Relaxed structures: NbPO5

A uniaxial stress strained NbPO5 along [100]. Positive strain is tensile. The atoms and the rest of the lattice relaxed, so that the only stress is the imposed one.

NbPO5 (Pnma), relaxed in PBEsol (VASP):
{"group": "Pnma", "cell": {"a": 11.338, "b": 5.373, "c": 6.726}, "sites": [["Nb", "4c", 0.0626, 0.75, 0.3322], ["O", "4b", 0, 0, 0.5], ["O", "4c", 0.0806, 0.25, 0.835], ["O", "4c", 0.2148, 0.75, 0.4701], ["O", "8d", 0.1275, 0.0149, 0.1479], ["P", "4c", 0.1536, 0.25, 0.0281]]}

NbPO5 (Pnma), -2% uniaxial strain along [100], relaxed in PBEsol (VASP):
{"group": "Pnma", "cell": {"a": 11.111, "b": 5.398, "c": 6.789}, "sites": [["Nb", "4c", 0.061, 0.75, 0.3325], ["O", "4b", 0, 0, 0.5], ["O", "4c", 0.0813, 0.25, 0.8388], ["O", "4c", 0.213, 0.75, 0.4737], ["O", "8d", 0.1274, 0.0156, 0.1506], ["P", "4c", 0.1534, 0.25, 0.0328]]}

NbPO5 (Pnma), -1% uniaxial strain along [100], relaxed in PBEsol (VASP):
{"group": "Pnma", "cell": {"a": 11.225, "b": 5.385, "c": 6.758}, "sites": [["Nb", "4c", 0.0618, 0.75, 0.3324], ["O", "4b", 0, 0, 0.5], ["O", "4c", 0.081, 0.25, 0.8368], ["O", "4c", 0.2139, 0.75, 0.4719], ["O", "8d", 0.1275, 0.0152, 0.1492], ["P", "4c", 0.1536, 0.25, 0.0304]]}

NbPO5 (Pnma), +1% uniaxial strain along [100], relaxed in PBEsol (VASP):
{"group": "Pnma", "cell": {"a": 11.451, "b": 5.362, "c": 6.694}, "sites": [["Nb", "4c", 0.0634, 0.75, 0.3321], ["O", "4b", 0, 0, 0.5], ["O", "4c", 0.0802, 0.25, 0.8333], ["O", "4c", 0.2157, 0.75, 0.4684], ["O", "8d", 0.1276, 0.0145, 0.1467], ["P", "4c", 0.1537, 0.25, 0.026]]}

NbPO5 (Pnma), +2% uniaxial strain along [100], relaxed in PBEsol (VASP):
{"group": "Pnma", "cell": {"a": 11.565, "b": 5.351, "c": 6.662}, "sites": [["Nb", "4c", 0.0642, 0.75, 0.332], ["O", "4b", 0, 0, 0.5], ["O", "4c", 0.0797, 0.25, 0.8317], ["O", "4c", 0.2166, 0.75, 0.4667], ["O", "8d", 0.1276, 0.0142, 0.1457], ["P", "4c", 0.1538, 0.25, 0.0239]]}

NbPO5 (Pnma), +2% uniaxial strain along [100], other dimensions held, relaxed in PBEsol (VASP):
{"group": "Pnma", "cell": {"a": 11.565, "b": 5.373, "c": 6.726}, "sites": [["Nb", "4c", 0.0641, 0.75, 0.3322], ["O", "4b", 0, 0, 0.5], ["O", "4c", 0.0781, 0.25, 0.835], ["O", "4c", 0.2173, 0.75, 0.4649], ["O", "8d", 0.1277, 0.0151, 0.1468], ["P", "4c", 0.1531, 0.25, 0.0251]]}
